Orthorhombic Sc2Cr4O9 from first principles

The starting structure is that of Bi2Fe4O9 (Pbam), with Fe replaced by Cr, and Bi replaced by Sc.

VASP relaxed the atoms and the lattice in PBE+U, with PBE PAW potentials (O, Sc_sv, Cr_pv), a 520 eV cutoff, Gaussian smearing of 0.05 eV, U = 3.7 eV on Cr d and 4×3×4 k-points along the computed cell's own vectors. r2SCAN was run once at that geometry, with no U, from the same starting spins. Its potential for Cr has the 3p shell in the core. The spins are collinear and spin–orbit coupling is left out, so no moment has an orbital part. An atom's moment is the part within a sphere round it, so the atoms' moments needn't add up to the cell's. In a test, such moments on V to Ni lay typically 0.2 to 0.4 μB from measured ordered moments. In a test, a search of spin orders like the one below ended with antiparallel spins for three in four known antiferromagnets, and with parallel ones for seven in eight ferromagnets.

Computing times, on virtual CPUs of a shared Intel Xeon server
Method | k-points | Work | Runs | Total CPU time
PBE+U (VASP) | 4×3×4 | 1 cell of 30 atoms, relaxed | 6 | 6.2 h
r2SCAN (VASP) | 4×3×4 | 1 cell of 30 atoms, fixed geometry | 1 | 85 min
A total includes any relaxation, mostly from another method's geometry, and further runs for band edges, spin states, other properties or references, whose cells and meshes can differ.

A machine-learned potential finds that the relaxed structure, once disturbed, distorts and gains about 27 meV per atom or more. The atoms moved far, or the cell changed much in shape, as it relaxed. So its bonds may not be those of the starting structure. The PBE+U formation energy is against the pure elements, each relaxed by the same method but with no U on Cr. It includes the fitted corrections of Wang et al. (2021) that the Materials Project uses: −0.687 eV for each O and −1.999 eV for each Cr. In a test on known compounds, such values lay typically 0.05 eV per atom from measured enthalpies, and over 0.18 in one case of ten. It doesn't show whether the crystal is stable against other compounds.

Net spin moment of the 30-atom cell: PBE+U gives 0.00 μB, r2SCAN gives 0.00 μB
Formation energy: PBE+U gives −2.660 eV/atom
Volume: PBE+U gives 11.79 Å³ per atom

In PBE+U the state given has antiparallel spins that cancel, and a gap at the computed k-points. Its spins started with sizes of 4 μB on Cr. The crystal was first relaxed from a start with parallel spins, and two other patterns of signs were then tried at that geometry. The lower lay 121 meV per atom of Cr below the first state, so it was relaxed in its turn and is the one given. The first had parallel spins, with a net moment of 24.00 μB for this cell. An order that wasn't tried may lie lower. The relaxation kept the symmetry of the atoms and their starting spins. Any distortions of under 0.02 Å were then averaged out.

The crystal is orthorhombic (Pbam). Its 30-atom cell in POSCAR format:
Sc2Cr4O9
1.0
6.5393 0 0
0 8.2813 0
0 0 6.5339
O Sc Cr
18 4 8
Direct
0.5 0.5 0.5
0 0 0.5
0.9161 0.2674 0.2065
0.0839 0.7326 0.2065
0.4161 0.2326 0.7935
0.5839 0.7674 0.7935
0.0839 0.7326 0.7935
0.9161 0.2674 0.7935
0.5839 0.7674 0.2065
0.4161 0.2326 0.2065
0.6288 0.1127 0.5
0.3712 0.8873 0.5
0.1288 0.3873 0.5
0.8712 0.6127 0.5
0.6977 0.0338 0
0.3023 0.9662 0
0.1977 0.4662 0
0.8023 0.5338 0
0.6749 0.2902 0
0.3251 0.7098 0
0.1749 0.2098 0
0.8251 0.7902 0
0 0.5 0.2425
0.5 0 0.7575
0 0.5 0.7575
0.5 0 0.2425
0.907 0.2077 0.5
0.093 0.7923 0.5
0.407 0.2923 0.5
0.593 0.7077 0.5

Spin moments in μB, in the same order of atoms:
PBE+U: 0.00 0.00 −0.02 0.00 0.00 −0.02 0.02 0.00 0.00 0.02 0.00 0.00 0.00 0.00 0.00 0.00 0.00 0.00 0.00 0.00 0.00 0.00 2.94 2.94 −2.94 −2.94 2.82 −2.82 −2.82 2.82
r2SCAN: 0.00 0.00 0.00 0.00 0.00 0.00 0.00 0.00 0.00 0.00 0.00 0.00 0.00 0.00 0.00 0.00 0.00 0.00 0.00 0.00 0.00 0.00 2.86 2.86 −2.86 −2.86 2.68 −2.68 −2.68 2.68